Relaxed structures: Ga4PAs3

In Ga4PAs3, every Ga atom was replaced by Al or In. Each began in the structure of Ga4PAs3, and the atoms and the lattice relaxed within its symmetry.

Ga4PAs3 (Amm2), relaxed in rSCAN (VASP):
{"group": "Amm2", "cell": {"a": 3.971, "b": 7.941, "c": 11.218}, "sites": [["As", "2b", 0.5, 0, 0.625], ["As", "4d", 0, 0.2495, 0.8749], ["Ga", "2a", 0, 0, 0.0049], ["Ga", "2a", 0, 0, 0.4992], ["Ga", "4e", 0.5, 0.245, 0.2479], ["P", "2b", 0.5, 0, 0.1252]]}

Al4PAs3 (Amm2), relaxed in rSCAN (VASP):
{"group": "Amm2", "cell": {"a": 3.976, "b": 7.952, "c": 11.243}, "sites": [["Al", "2a", 0, 0, 0.0044], ["Al", "2a", 0, 0, 0.4997], ["Al", "4e", 0.5, 0.245, 0.2479], ["As", "2b", 0.5, 0, 0.6254], ["As", "4d", 0, 0.2495, 0.875], ["P", "2b", 0.5, 0, 0.1248]]}

In4PAs3 (Amm2), relaxed in rSCAN (VASP):
{"group": "Amm2", "cell": {"a": 4.28, "b": 8.566, "c": 12.109}, "sites": [["As", "2b", 0.5, 0, 0.6251], ["As", "4d", 0, 0.2491, 0.8751], ["In", "2a", 0, 0, 0.0046], ["In", "2a", 0, 0, 0.4992], ["In", "4e", 0.5, 0.2457, 0.2479], ["P", "2b", 0.5, 0, 0.1251]]}

Al4PAs3 (Amm2), held on the lattice of Ga4PAs3, relaxed in r2SCAN (VASP):
{"group": "Amm2", "cell": {"a": 3.967, "b": 7.94, "c": 11.226}, "sites": [["Al", "2a", 0, 0, 0.0045], ["Al", "2a", 0, 0, 0.4995], ["Al", "4e", 0.5, 0.2452, 0.2479], ["As", "2b", 0.5, 0, 0.6253], ["As", "4d", 0, 0.2493, 0.875], ["P", "2b", 0.5, 0, 0.1249]]}

Al4PAs3 (Amm2), held on the lattice of Ga4PAs3, relaxed in PBEsol (VASP):
{"group": "Amm2", "cell": {"a": 3.963, "b": 7.928, "c": 11.202}, "sites": [["Al", "2a", 0, 0, 0.0047], ["Al", "2a", 0, 0, 0.4997], ["Al", "4e", 0.5, 0.2448, 0.2478], ["As", "2b", 0.5, 0, 0.6255], ["As", "4d", 0, 0.2492, 0.875], ["P", "2b", 0.5, 0, 0.1247]]}

Al4PAs3 (Amm2), held on the lattice of Ga4PAs3, relaxed in rSCAN (VASP):
{"group": "Amm2", "cell": {"a": 3.97, "b": 7.943, "c": 11.221}, "sites": [["Al", "2a", 0, 0, 0.0044], ["Al", "2a", 0, 0, 0.4998], ["Al", "4e", 0.5, 0.245, 0.2479], ["As", "2b", 0.5, 0, 0.6254], ["As", "4d", 0, 0.2495, 0.875], ["P", "2b", 0.5, 0, 0.1248]]}
